Computed properties of BaSrSbCl (R3m)

This crystal was derived from BaSrSbI (R3m) by replacing I by Cl.

Method
Structure relaxed by HSE06 in our DFT code. Relaxed separately: r2SCAN (our DFT code) and r2SCAN+rVV10+SOC (our DFT code).

Computing times, on virtual CPUs of a shared AMD EPYC server
Method | k-points | One run
HSE06 (our DFT code) | 7×7×7 | 84 s on 4 CPUs
r2SCAN (our DFT code) | 7×7×7 | 87 s on 1 CPU
TASK (GPAW) | 7×7×7 | not given
r2SCAN+rVV10+SOC (our DFT code) | 7×7×7 | 98 s on 1 CPU
DSH (our DFT code) | 4×4×4 | 84 s on 1 CPU
RPA@r2SCAN (VASP) | n/a | not given
One run is the wall time to compute the 4-atom cell from scratch, at fixed geometry with those k-points, plus any analysis of its bands, orbitals and charges, which differs between methods. One run of DSH (our DFT code) leaves out the run for its permittivity. The RPA's time for a cell covers about twenty starts of its program, on the primitive cell and several k-meshes, which count as one run.

Properties
Property | Method and value
Band gap (eV) | HSE06 gives 1.65, r2SCAN gives 1.27, r2SCAN+rVV10+SOC gives 0.99
Formation energy (eV/atom) | HSE06 gives −1.740, r2SCAN gives −1.855, r2SCAN+rVV10+SOC gives −1.877
Volume per atom (Å³) | HSE06 gives 38.01, r2SCAN gives 37.60, r2SCAN+rVV10+SOC gives 36.47
Bulk modulus (GPa) | HSE06 gives 22, r2SCAN gives 23
Harmonic-mean electron mass (m_e) | r2SCAN gives 0.447, r2SCAN+rVV10+SOC gives 0.422
Harmonic-mean hole mass (m_e) | r2SCAN gives 0.66, r2SCAN+rVV10+SOC gives 0.56

In HSE06 the gap is indirect. TASK in the program GPAW disagrees on the band gap, giving 2.21 eV. PBEsol+D3(BJ) in the program Quantum ESPRESSO disagrees on the volume per atom, giving 33.40 Å³. The cohesive energies that follow leave out zero-point motion and spin-orbit coupling. Auxiliary-field quantum Monte Carlo (AFQMC, in our DFT code with VASP) gives a cohesive energy of 3.75 ± 0.06 eV/atom at the HSE06 geometry, while PBEsol gives 3.75, r2SCAN gives 3.77, Hartree-Fock gives 2.54 and the RPA on Hartree-Fock's orbitals gives 3.54.

Stability
At 0 K, PBEsol in our DFT code finds no imaginary vibration at the zone centre, though the machine-learned potential SevenNet-0 finds it unstable, with imaginary vibration in a supercell of 32 atoms (down to 33i cm⁻¹). The RPA's numerical error is about 5 meV per atom in a crystal with a clear gap and 15 in one without, or at times three times that, so it doesn't resolve smaller differences. In RPA@r2SCAN (VASP), at the HSE06 geometry, this crystal's formation energy from the elements is −1.796 eV/atom.

Structure
The crystal is trigonal (R3m). Its primitive cell in fractional coordinates:
a, b, c = 4.872, 4.872, 7.914 Å; α, β, γ = 107.93°, 107.93°, 60°
Sr 0.5176 0.5176 0.5528
Sb 0.2575 0.2575 0.7726
Cl 0.7635 0.7635 0.2906
Ba 0.0089 0.0089 0.0267